Relaxed structures: AuCuInSn3

In AuCuInSn3, one Sn atom in 18 (site 4 of 6) was replaced by Ga, As or Bi. All runs used one cell of 36 atoms, in which the atoms and the lattice relaxed.

AuCuInSn3 (P3m1), relaxed in r2SCAN:
{"group": "P3m1", "cell": {"a": 4.417, "c": 16.613}, "sites": [["Au", "1a", 0, 0, 0.0094], ["Au", "1a", 0, 0, 0.8387], ["Cu", "1a", 0, 0, 0.1661], ["Cu", "1a", 0, 0, 0.4946], ["In", "1a", 0, 0, 0.3282], ["In", "1a", 0, 0, 0.6624], ["Sn", "1b", "1/3", "2/3", 0.2237], ["Sn", "1b", "1/3", "2/3", 0.5568], ["Sn", "1b", "1/3", "2/3", 0.9212], ["Sn", "1c", "2/3", "1/3", 0.095], ["Sn", "1c", "2/3", "1/3", 0.4353], ["Sn", "1c", "2/3", "1/3", 0.7684]]}

AuCuInSn3 (P3m1), relaxed in PBEsol:
{"group": "P3m1", "cell": {"a": 4.398, "c": 16.423}, "sites": [["Au", "1a", 0, 0, 0.0091], ["Au", "1a", 0, 0, 0.8386], ["Cu", "1a", 0, 0, 0.1663], ["Cu", "1a", 0, 0, 0.4949], ["In", "1a", 0, 0, 0.3286], ["In", "1a", 0, 0, 0.6623], ["Sn", "1b", "1/3", "2/3", 0.2241], ["Sn", "1b", "1/3", "2/3", 0.5578], ["Sn", "1b", "1/3", "2/3", 0.9222], ["Sn", "1c", "2/3", "1/3", 0.0937], ["Sn", "1c", "2/3", "1/3", 0.4347], ["Sn", "1c", "2/3", "1/3", 0.7678]]}

AuCuInSn3 (P3m1), relaxed in HSE12s:
{"group": "P3m1", "cell": {"a": 4.45, "c": 16.514}, "sites": [["Au", "1a", 0, 0, 0.0081], ["Au", "1a", 0, 0, 0.8376], ["Cu", "1a", 0, 0, 0.1661], ["Cu", "1a", 0, 0, 0.4957], ["In", "1a", 0, 0, 0.3288], ["In", "1a", 0, 0, 0.6633], ["Sn", "1b", "1/3", "2/3", 0.2242], ["Sn", "1b", "1/3", "2/3", 0.5591], ["Sn", "1b", "1/3", "2/3", 0.9193], ["Sn", "1c", "2/3", "1/3", 0.0934], ["Sn", "1c", "2/3", "1/3", 0.4355], ["Sn", "1c", "2/3", "1/3", 0.7689]]}

AuCuInSn3 (P3m1), relaxed in HSE06:
{"group": "P3m1", "cell": {"a": 4.447, "c": 16.509}, "sites": [["Au", "1a", 0, 0, 0.1623], ["Au", "1a", 0, 0, 0.9917], ["Cu", "1a", 0, 0, 0.5044], ["Cu", "1a", 0, 0, 0.8338], ["In", "1a", 0, 0, 0.3368], ["In", "1a", 0, 0, 0.6712], ["Sn", "1b", "1/3", "2/3", 0.0804], ["Sn", "1b", "1/3", "2/3", 0.4413], ["Sn", "1b", "1/3", "2/3", 0.7759], ["Sn", "1c", "2/3", "1/3", 0.2312], ["Sn", "1c", "2/3", "1/3", 0.5645], ["Sn", "1c", "2/3", "1/3", 0.9063]]}

Ga substituting for Sn (site 4 of 6) in AuCuInSn3 (P3m1), 1 in 18, relaxed in r2SCAN:
{"group": "P31m", "cell": {"a": 7.624, "c": 16.538}, "sites": [["Au", "3c", 0, 0.3319, 0.9898], ["Au", "3c", 0, 0.3336, 0.1619], ["Cu", "3c", 0, 0.3271, 0.5073], ["Cu", "3c", 0, 0.3298, 0.8319], ["Ga", "1a", 0, 0, 0.5526], ["In", "3c", 0, 0.2972, 0.6684], ["In", "3c", 0, 0.3337, 0.3402], ["Sn", "1a", 0, 0, 0.233], ["Sn", "1a", 0, 0, 0.902], ["Sn", "2b", "1/3", "2/3", 0.2333], ["Sn", "2b", "1/3", "2/3", 0.5693], ["Sn", "2b", "1/3", "2/3", 0.9051], ["Sn", "3c", 0, 0.6566, 0.7741], ["Sn", "3c", 0, 0.6658, 0.4468], ["Sn", "3c", 0, 0.6668, 0.0785]]}

Ga substituting for Sn (site 4 of 6) in AuCuInSn3 (P3m1), 1 in 18, relaxed in PBEsol:
{"group": "P31m", "cell": {"a": 7.593, "c": 16.333}, "sites": [["Au", "3c", 0, 0.3317, 0.99], ["Au", "3c", 0, 0.334, 0.162], ["Cu", "3c", 0, 0.327, 0.8315], ["Cu", "3c", 0, 0.3277, 0.5069], ["Ga", "1a", 0, 0, 0.5496], ["In", "3c", 0, 0.2896, 0.668], ["In", "3c", 0, 0.3314, 0.3405], ["Sn", "1a", 0, 0, 0.2328], ["Sn", "1a", 0, 0, 0.903], ["Sn", "2b", "1/3", "2/3", 0.2343], ["Sn", "2b", "1/3", "2/3", 0.5722], ["Sn", "2b", "1/3", "2/3", 0.9065], ["Sn", "3c", 0, 0.652, 0.7734], ["Sn", "3c", 0, 0.6635, 0.4463], ["Sn", "3c", 0, 0.6665, 0.0775]]}

Ga substituting for Sn (site 4 of 6) in AuCuInSn3 (P3m1), 1 in 18, relaxed in HSE12s:
{"group": "P31m", "cell": {"a": 7.681, "c": 16.436}, "sites": [["Au", "3c", 0, 0.6668, 0.8366], ["Au", "3c", 0, 0.6679, 0.0087], ["Cu", "3c", 0, 0.6715, 0.4944], ["Cu", "3c", 0, 0.6718, 0.1679], ["Ga", "1a", 0, 0, 0.4482], ["In", "3c", 0, 0.6664, 0.661], ["In", "3c", 0, 0.7046, 0.332], ["Sn", "1a", 0, 0, 0.0956], ["Sn", "1a", 0, 0, 0.7671], ["Sn", "2b", "1/3", "2/3", 0.093], ["Sn", "2b", "1/3", "2/3", 0.4298], ["Sn", "2b", "1/3", "2/3", 0.7672], ["Sn", "3c", 0, 0.3335, 0.9198], ["Sn", "3c", 0, 0.3347, 0.5557], ["Sn", "3c", 0, 0.3459, 0.2269]]}

Ga substituting for Sn (site 4 of 6) in AuCuInSn3 (P3m1), 1 in 18, relaxed in HSE06:
{"group": "P31m", "cell": {"a": 7.675, "c": 16.438}, "sites": [["Au", "3c", 0, 0.6665, 0.8369], ["Au", "3c", 0, 0.6682, 0.009], ["Cu", "3c", 0, 0.6717, 0.4941], ["Cu", "3c", 0, 0.672, 0.1681], ["Ga", "1a", 0, 0, 0.4493], ["In", "3c", 0, 0.6674, 0.6607], ["In", "3c", 0, 0.7074, 0.332], ["Sn", "1a", 0, 0, 0.0963], ["Sn", "1a", 0, 0, 0.7676], ["Sn", "2b", "1/3", "2/3", 0.0932], ["Sn", "2b", "1/3", "2/3", 0.4294], ["Sn", "2b", "1/3", "2/3", 0.767], ["Sn", "3c", 0, 0.3335, 0.92], ["Sn", "3c", 0, 0.3353, 0.555], ["Sn", "3c", 0, 0.3465, 0.2266]]}

As substituting for Sn (site 4 of 6) in AuCuInSn3 (P3m1), 1 in 18, relaxed in r2SCAN:
{"group": "P31m", "cell": {"a": 7.54, "c": 17.017}, "sites": [["As", "1a", 0, 0, 0.4449], ["Au", "3c", 0, 0.6667, 0.8418], ["Au", "3c", 0, 0.6668, 0.0104], ["Cu", "3c", 0, 0.668, 0.1652], ["Cu", "3c", 0, 0.6817, 0.489], ["In", "3c", 0, 0.6705, 0.6625], ["In", "3c", 0, 0.6837, 0.3274], ["Sn", "1a", 0, 0, 0.0963], ["Sn", "1a", 0, 0, 0.7705], ["Sn", "2b", "1/3", "2/3", 0.0957], ["Sn", "2b", "1/3", "2/3", 0.4326], ["Sn", "2b", "1/3", "2/3", 0.7697], ["Sn", "3c", 0, 0.334, 0.9238], ["Sn", "3c", 0, 0.337, 0.2235], ["Sn", "3c", 0, 0.3427, 0.5536]]}

As substituting for Sn (site 4 of 6) in AuCuInSn3 (P3m1), 1 in 18, relaxed in PBEsol:
{"group": "P31m", "cell": {"a": 7.515, "c": 16.771}, "sites": [["As", "1a", 0, 0, 0.4462], ["Au", "3c", 0, 0.6654, 0.8412], ["Au", "3c", 0, 0.6675, 0.01], ["Cu", "3c", 0, 0.6695, 0.1656], ["Cu", "3c", 0, 0.6805, 0.4904], ["In", "3c", 0, 0.6731, 0.6619], ["In", "3c", 0, 0.6901, 0.3284], ["Sn", "1a", 0, 0, 0.0957], ["Sn", "1a", 0, 0, 0.7711], ["Sn", "2b", "1/3", "2/3", 0.0941], ["Sn", "2b", "1/3", "2/3", 0.4306], ["Sn", "2b", "1/3", "2/3", 0.7679], ["Sn", "3c", 0, 0.3338, 0.9242], ["Sn", "3c", 0, 0.3403, 0.2243], ["Sn", "3c", 0, 0.3433, 0.5546]]}

As substituting for Sn (site 4 of 6) in AuCuInSn3 (P3m1), 1 in 18, relaxed in HSE12s:
{"group": "P31m", "cell": {"a": 7.654, "c": 16.606}, "sites": [["As", "1a", 0, 0, 0.5549], ["Au", "3c", 0, 0.3325, 0.9917], ["Au", "3c", 0, 0.3337, 0.1621], ["Cu", "3c", 0, 0.3185, 0.5064], ["Cu", "3c", 0, 0.3307, 0.8337], ["In", "3c", 0, 0.3093, 0.67], ["In", "3c", 0, 0.3279, 0.3371], ["Sn", "1a", 0, 0, 0.2297], ["Sn", "1a", 0, 0, 0.9048], ["Sn", "2b", "1/3", "2/3", 0.2324], ["Sn", "2b", "1/3", "2/3", 0.568], ["Sn", "2b", "1/3", "2/3", 0.9059], ["Sn", "3c", 0, 0.6572, 0.4431], ["Sn", "3c", 0, 0.66, 0.7753], ["Sn", "3c", 0, 0.6655, 0.08]]}

As substituting for Sn (site 4 of 6) in AuCuInSn3 (P3m1), 1 in 18, relaxed in HSE06:
{"group": "P31m", "cell": {"a": 7.649, "c": 16.605}, "sites": [["As", "1a", 0, 0, 0.5543], ["Au", "3c", 0, 0.3324, 0.9916], ["Au", "3c", 0, 0.3339, 0.162], ["Cu", "3c", 0, 0.3184, 0.5065], ["Cu", "3c", 0, 0.3306, 0.8337], ["In", "3c", 0, 0.309, 0.67], ["In", "3c", 0, 0.328, 0.337], ["Sn", "1a", 0, 0, 0.2299], ["Sn", "1a", 0, 0, 0.9046], ["Sn", "2b", "1/3", "2/3", 0.2325], ["Sn", "2b", "1/3", "2/3", 0.568], ["Sn", "2b", "1/3", "2/3", 0.9057], ["Sn", "3c", 0, 0.6569, 0.4433], ["Sn", "3c", 0, 0.6598, 0.7755], ["Sn", "3c", 0, 0.6657, 0.0799]]}

Bi substituting for Sn (site 4 of 6) in AuCuInSn3 (P3m1), 1 in 18, relaxed in r2SCAN:
{"group": "P31m", "cell": {"a": 7.645, "c": 16.764}, "sites": [["Au", "3c", 0, 0.3324, 0.1604], ["Au", "3c", 0, 0.3353, 0.991], ["Bi", "1a", 0, 0, 0.5711], ["Cu", "3c", 0, 0.3355, 0.8354], ["Cu", "3c", 0, 0.3368, 0.5037], ["In", "3c", 0, 0.3347, 0.3358], ["In", "3c", 0, 0.3544, 0.6739], ["Sn", "1a", 0, 0, 0.231], ["Sn", "1a", 0, 0, 0.908], ["Sn", "2b", "1/3", "2/3", 0.2299], ["Sn", "2b", "1/3", "2/3", 0.5618], ["Sn", "2b", "1/3", "2/3", 0.9049], ["Sn", "3c", 0, 0.6666, 0.0787], ["Sn", "3c", 0, 0.6669, 0.4417], ["Sn", "3c", 0, 0.674, 0.7784]]}

Bi substituting for Sn (site 4 of 6) in AuCuInSn3 (P3m1), 1 in 18, relaxed in PBEsol:
{"group": "P31m", "cell": {"a": 7.602, "c": 16.613}, "sites": [["Au", "3c", 0, 0.6645, 0.0089], ["Au", "3c", 0, 0.668, 0.8399], ["Bi", "1a", 0, 0, 0.4267], ["Cu", "3c", 0, 0.6632, 0.1648], ["Cu", "3c", 0, 0.6633, 0.496], ["In", "3c", 0, 0.644, 0.3265], ["In", "3c", 0, 0.6629, 0.6638], ["Sn", "1a", 0, 0, 0.0907], ["Sn", "1a", 0, 0, 0.7679], ["Sn", "2b", "1/3", "2/3", 0.0941], ["Sn", "2b", "1/3", "2/3", 0.438], ["Sn", "2b", "1/3", "2/3", 0.7702], ["Sn", "3c", 0, 0.3241, 0.2221], ["Sn", "3c", 0, 0.331, 0.5587], ["Sn", "3c", 0, 0.3331, 0.9227]]}

Bi substituting for Sn (site 4 of 6) in AuCuInSn3 (P3m1), 1 in 18, relaxed in HSE12s:
{"group": "P31m", "cell": {"a": 7.703, "c": 16.644}, "sites": [["Au", "3c", 0, 0.6645, 0.0077], ["Au", "3c", 0, 0.6676, 0.8383], ["Bi", "1a", 0, 0, 0.429], ["Cu", "3c", 0, 0.6641, 0.4969], ["Cu", "3c", 0, 0.6642, 0.1648], ["In", "3c", 0, 0.6455, 0.327], ["In", "3c", 0, 0.6651, 0.6649], ["Sn", "1a", 0, 0, 0.0909], ["Sn", "1a", 0, 0, 0.7691], ["Sn", "2b", "1/3", "2/3", 0.0937], ["Sn", "2b", "1/3", "2/3", 0.4388], ["Sn", "2b", "1/3", "2/3", 0.7705], ["Sn", "3c", 0, 0.3255, 0.2222], ["Sn", "3c", 0, 0.3329, 0.5603], ["Sn", "3c", 0, 0.3335, 0.9196]]}

Bi substituting for Sn (site 4 of 6) in AuCuInSn3 (P3m1), 1 in 18, relaxed in HSE06:
{"group": "P31m", "cell": {"a": 7.698, "c": 16.645}, "sites": [["Au", "3c", 0, 0.332, 0.1615], ["Au", "3c", 0, 0.3358, 0.9921], ["Bi", "1a", 0, 0, 0.5715], ["Cu", "3c", 0, 0.3359, 0.8351], ["Cu", "3c", 0, 0.3361, 0.5032], ["In", "3c", 0, 0.3359, 0.3352], ["In", "3c", 0, 0.3558, 0.6731], ["Sn", "1a", 0, 0, 0.2313], ["Sn", "1a", 0, 0, 0.9092], ["Sn", "2b", "1/3", "2/3", 0.2293], ["Sn", "2b", "1/3", "2/3", 0.561], ["Sn", "2b", "1/3", "2/3", 0.9059], ["Sn", "3c", 0, 0.6665, 0.0802], ["Sn", "3c", 0, 0.6677, 0.4402], ["Sn", "3c", 0, 0.6751, 0.7779]]}
